Relaxed structures: Bi2Sb2SeTe5

Sheets with different numbers of (001) layers were taken from layered Bi2Sb2SeTe5, stacked as in the bulk. Indices refer to the conventional cell of the ordered crystal (Pm). Each sheet stands free in vacuum, and its atoms and in-plane lattice relaxed.

A sheet of Bi2Sb2SeTe5 (Pm), 1 layer, relaxed in PBE+D3(BJ) (VASP):
10
Lattice="4.2597 0 0 0 7.3718 0 0 0 20.4959" pbc="T T F"
Te 2.13 1.298 6.449
Se 0 4.857 6.699
Sb 0 2.531 8.116
Bi 2.13 6.111 8.249
Te 0 0.056 10.232
Te 2.13 3.62 10.213
Bi 0 4.924 12.195
Sb 2.13 1.198 12.324
Te 0 2.402 14.006
Te 2.13 6.177 14.02

A sheet of Bi2Sb2SeTe5 (Pm), 2 layers, relaxed in PBE+D3(BJ) (VASP):
20
Lattice="4.2759 0 0 0 7.4003 0 0 0 30.4383" pbc="T T F"
Te 2.138 1.311 6.443
Se 0 4.862 6.68
Sb 0 2.537 8.113
Bi 2.138 6.128 8.203
Te 0 0.04 10.192
Te 2.138 3.65 10.193
Sb 2.138 1.203 12.241
Bi 0 4.948 12.187
Te 0 2.382 13.955
Te 2.138 6.232 13.984
Te 2.138 3.698 16.445
Se 0 7.287 16.672
Sb 0 4.958 18.112
Bi 2.138 1.132 18.235
Te 0 2.461 20.191
Te 2.138 6.04 20.196
Bi 0 7.355 22.168
Sb 2.138 3.613 22.284
Te 2.138 1.214 23.98
Te 0 4.816 23.958
